TaCu2Al3 (P4/mmm)

This crystal was derived from TaCu2Zn3 (P4/mmm) by replacing Zn by Al.

How was it computed?
We optimised the atoms and lattice with plane-wave r2SCAN in our DFT code, keeping the symmetry. For comparison we relaxed it with PBEsol (our DFT code).

Computing times, on virtual CPUs of a shared AMD EPYC server
Method | k-points | One run
r2SCAN (our DFT code) | 13×13×4 | 38 s on 1 CPU
PBEsol (our DFT code) | 13×13×4 | 26 s on 1 CPU
MS2 (GPAW) | 13×13×4 | not given
HSE06 (our DFT code) | 11×11×3 | 28 s on 4 CPUs
M06-SX (VASP) | 12×12×4 | not given
One run is the wall time to compute the 6-atom cell from scratch, at fixed geometry with those k-points, plus any analysis of its bands, orbitals and charges, which differs between methods. M06-SX (VASP) takes its exact exchange from every second k-point along each axis.

The plasma energy is the unscreened one, from the bands' slopes on the Fermi surface, which was sampled on a fine grid of its own, and not on the k-mesh. It is not the plasmon's energy, which is shifted by transitions between bands. Among metals that have been measured, Drude fits to optical data mostly come within 10% of such values for simple and noble metals. They are up to about 40% lower for transition metals and their compounds, and lower still for strongly correlated ones. The mean over directions is a root mean square. Spin-orbit coupling can matter with Ta: in tests on metals with 5d elements, it lowered the plasma energy by 5% typically and 17% at most. The resistivity is only the part that phonons cause in a perfect, ordered crystal, by the Boltzmann equation with harmonic phonons and no thermal expansion. In tests, half of 74 compounds measured 1.1 to 2 times r2SCAN's value, or 1.2 to 2.1 times PBEsol's, in part from their defects. A quarter measured more, carbides often several times as much, and a few about a third less than was computed. Spin-orbit coupling is left out, and can matter with Ta: in tests with Ta, W, Re, Ir and Pt, leaving it out put the resistivity 4 to 36% low. The mean over directions is the inverse of the mean conductivity, and is near a polycrystal's value.

Where are the atoms?
Tetragonal, P4/mmm (No. 123), with a = 2.882 Å, c = 10.168 Å
Cu 2g (0, 0, 0.3517)
Al 1d (1/2, 1/2, 1/2), 2h (1/2, 1/2, 0.1967)
Ta 1a (0, 0, 0)

What is known of its stability?
At 0 K, r2SCAN finds no imaginary vibration in a supercell of 300 atoms.

What does the calculation predict?
Property | r2SCAN | PBEsol
Formation energy (eV/atom) | −0.217 | −0.191
Volume per atom (Å³) | 14.08 | 14.00
Resistivity from phonons at 300 K (mean over directions), in μΩ cm | 23.6 | 25.3
Drude plasma energy (mean over directions), in eV | 5.02 | 5.13

It has no band gap in r2SCAN. It has none in HSE06 or M06-SX either. VdW-DF2 in the program VASP disagrees on the volume per atom, giving 15.22 Å³.